Relaxed structures: LiTlZnSe2

One point defect at a time was put into LiTlZnSe2: Tl-on-Zn antisite; Zn-on-Tl antisite. The perfect cell has 30 atoms. Its lattice was held, and the atoms relaxed.

LiTlZnSe2 (C2/m), relaxed in r2SCAN:
{"group": "C2/m", "cell": {"a": 13.573, "b": 4.16, "c": 10.592, "beta": 126.16}, "sites": [["Li", "4i", 0.1435, 0, 0.4247], ["Se", "4i", 0.0749, 0, 0.8278], ["Se", "4i", 0.1669, 0.5, 0.5743], ["Tl", "4i", 0.1704, 0.5, 0.1267], ["Zn", "4i", 0.0465, 0.5, 0.6804]]}

LiTlZnSe2 (C2/m), relaxed in r2SCAN+rVV10:
{"group": "C2/m", "cell": {"a": 13.379, "b": 4.137, "c": 10.437, "beta": 125.89}, "sites": [["Li", "4i", 0.142, 0, 0.4223], ["Se", "4i", 0.0763, 0, 0.8336], ["Se", "4i", 0.1668, 0.5, 0.5738], ["Tl", "4i", 0.1668, 0.5, 0.1293], ["Zn", "4i", 0.0478, 0.5, 0.6847]]}

A neutral Tl-on-Zn antisite in LiTlZnSe2 (C2/m), 30-atom cell, spin-polarized, relaxed in r2SCAN:
30
Lattice="6.7863 -6.2395 -0.0222 6.7863 6.2395 -0.0222 -6.2215 0 8.5716" pbc="T T T"
Tl 8.036 -4.059 1.089
Tl 8.34 0 1.092
Tl 8.036 4.059 1.089
Se 5.123 -2.454 1.308
Se 5.123 2.454 1.308
Se 11.514 0 1.507
Tl 4.004 0 2.166
Zn 4.198 -4.189 2.756
Zn 4.198 4.189 2.756
Li 6.137 -2.107 3.614
Li 6.137 2.107 3.614
Se 1.919 -4.124 3.676
Se 1.919 4.124 3.676
Li -0.813 0 3.775
Se 1.664 0 3.765
Se 5.424 0 4.751
Li 8.04 0 4.902
Se -1.328 -2.117 5.013
Li 1.229 -2.102 5.013
Se -1.328 2.117 5.013
Li 1.229 2.102 5.013
Zn 3.165 0 5.751
Zn 3.171 -4.148 5.899
Zn 3.171 4.148 5.899
Se 2.669 -2.051 7.125
Se -4.143 0 7.149
Se 2.669 2.051 7.125
Tl 5.825 -1.903 7.345
Tl 5.825 1.903 7.345
Tl -0.886 0 7.376

A neutral Tl-on-Zn antisite in LiTlZnSe2 (C2/m), 30-atom cell, spin-polarized, relaxed in PBEsol (doubtful):
30
Lattice="6.6877 -6.1954 -0.0221 6.6877 6.1954 -0.0221 -6.1316 0 8.3888" pbc="T T T"
Tl 7.896 -4.041 1.088
Tl 8.187 0 1.101
Tl 7.896 4.041 1.088
Se 5.02 -2.431 1.178
Se 5.02 2.431 1.178
Se 11.348 0 1.409
Tl 3.952 0 2.094
Zn 4.136 -4.149 2.656
Zn 4.136 4.149 2.656
Li 6.039 -2.091 3.476
Li 6.039 2.091 3.476
Se 1.885 -4.098 3.602
Se 1.885 4.098 3.602
Li -0.833 0 3.682
Se 1.628 0 3.67
Se 5.335 0 4.633
Li 7.924 0 4.847
Se 5.38 -4.074 4.883
Li 1.222 -2.088 4.944
Li 1.222 2.088 4.944
Se 5.38 4.074 4.883
Zn 3.101 0 5.665
Zn 3.123 -4.118 5.823
Zn 3.123 4.118 5.823
Se 2.646 -2.028 7.05
Se 2.646 2.028 7.05
Se -4.066 0 7.087
Tl 5.786 -1.856 7.163
Tl -0.814 0 7.207
Tl 5.786 1.856 7.163

A neutral Tl-on-Zn antisite in LiTlZnSe2 (C2/m), 30-atom cell, spin-polarized, relaxed in r2SCAN+rVV10:
30
Lattice="6.6897 -6.206 -0.0054 6.6897 6.206 -0.0054 -6.112 0 8.4597" pbc="T T T"
Tl 7.912 -4.06 1.115
Tl 8.16 0 1.133
Tl 7.912 4.06 1.115
Se 5.057 -2.423 1.25
Se 5.057 2.423 1.25
Se 11.366 0 1.471
Tl 3.915 0 2.111
Zn 4.145 -4.159 2.697
Zn 4.145 4.159 2.697
Se 1.895 -4.1 3.646
Li 6.05 -2.093 3.556
Li 6.05 2.093 3.556
Se 1.895 4.1 3.646
Li -0.816 0 3.716
Se 1.637 0 3.756
Se 5.349 0 4.687
Se 5.391 -4.091 4.938
Li 7.933 0 4.886
Se 5.391 4.091 4.938
Li 1.227 -2.098 4.989
Li 1.227 2.098 4.989
Zn 3.129 0 5.738
Zn 3.136 -4.124 5.876
Zn 3.136 4.124 5.876
Se 2.64 -2.04 7.107
Se -4.076 0 7.103
Se 2.64 2.04 7.107
Tl 5.824 -1.88 7.249
Tl 5.824 1.88 7.249
Tl -0.766 0 7.274

A neutral Zn-on-Tl antisite in LiTlZnSe2 (C2/m), 30-atom cell, relaxed in r2SCAN:
30
Lattice="6.7863 -6.2395 -0.0222 6.7863 6.2395 -0.0222 -6.2215 0 8.5716" pbc="T T T"
Zn 10.198 -2.08 0.352
Tl 8.278 4.16 0.909
Tl 7.973 -4.078 1.186
Tl 7.973 -0.082 1.186
Se 11.613 -0.122 1.316
Se 4.827 2.202 1.338
Se 4.848 -2.08 1.361
Zn 4.26 -4.187 2.567
Zn 4.26 0.028 2.567
Zn 4.212 4.16 2.875
Se 1.979 0.052 3.52
Se 8.766 2.028 3.498
Li 6.196 2.135 3.529
Li 6.126 -2.08 3.638
Li -0.591 -0.055 3.551
Se 1.948 4.16 3.77
Li 1.354 -2.08 4.679
Se 5.565 0.06 4.73
Se -1.221 2.02 4.753
Se -1.204 -2.08 4.941
Li 8.106 0.019 4.963
Li 1.319 2.061 4.985
Zn 3.338 -4.2 5.691
Zn 3.338 0.04 5.691
Zn 3.254 4.16 5.925
Se 2.721 -2.08 6.846
Se -3.996 0.069 7.121
Se 2.791 2.011 7.099
Tl -0.872 0.111 7.375
Tl 5.914 1.969 7.353

A neutral Zn-on-Tl antisite in LiTlZnSe2 (C2/m), 30-atom cell, relaxed in PBEsol:
30
Lattice="6.6877 -6.1954 -0.0221 6.6877 6.1954 -0.0221 -6.1316 0 8.3888" pbc="T T T"
Zn 10.035 -2.065 0.354
Tl 8.132 4.13 0.919
Tl 7.808 -4.061 1.156
Tl 7.808 -0.069 1.156
Se 11.488 -0.131 1.236
Se 4.784 -2.065 1.25
Se 4.801 2.196 1.259
Zn 4.222 -4.169 2.461
Zn 4.222 0.039 2.461
Zn 4.191 4.13 2.816
Se 1.95 0.073 3.412
Se 8.638 1.992 3.389
Li 6.042 -2.065 3.502
Li -0.592 -0.048 3.481
Li 6.096 2.113 3.459
Se 1.931 4.13 3.684
Li 1.354 -2.065 4.525
Se 5.482 0.039 4.641
Se -1.205 2.026 4.663
Se -1.166 -2.065 4.886
Li 7.998 0.015 4.893
Li 1.31 2.05 4.915
Zn 3.264 -4.16 5.595
Zn 3.264 0.03 5.595
Zn 3.194 4.13 5.854
Se 2.58 -2.065 6.735
Se -3.933 0.084 7.048
Se 2.755 1.982 7.026
Tl -0.832 0.119 7.203
Tl 5.855 1.946 7.181

A neutral Zn-on-Tl antisite in LiTlZnSe2 (C2/m), 30-atom cell, relaxed in r2SCAN+rVV10:
30
Lattice="6.6897 -6.206 -0.0054 6.6897 6.206 -0.0054 -6.112 0 8.4597" pbc="T T T"
Zn 10.054 -2.069 0.361
Tl 8.032 4.137 0.925
Tl 7.843 -4.056 1.193
Tl 7.843 -0.081 1.193
Se 4.803 -2.069 1.31
Se 11.497 -0.121 1.292
Se 4.808 2.19 1.297
Zn 4.22 -4.16 2.514
Zn 4.22 0.023 2.514
Zn 4.179 4.137 2.835
Li -0.578 -0.043 3.514
Se 1.958 0.067 3.472
Se 8.647 2.002 3.467
Li 6.111 2.112 3.509
Li 6.056 -2.069 3.585
Se 1.937 4.137 3.745
Li 1.363 -2.069 4.595
Se 5.496 0.044 4.701
Se -1.194 2.024 4.707
Se -1.163 -2.069 4.891
Li 8.004 0.012 4.957
Li 1.314 2.056 4.963
Zn 3.283 -4.179 5.659
Zn 3.283 0.042 5.659
Zn 3.218 4.137 5.908
Se 2.629 -2.069 6.794
Se -3.931 0.073 7.087
Se 2.759 1.996 7.082
Tl -0.783 0.101 7.273
Tl 5.906 1.968 7.268
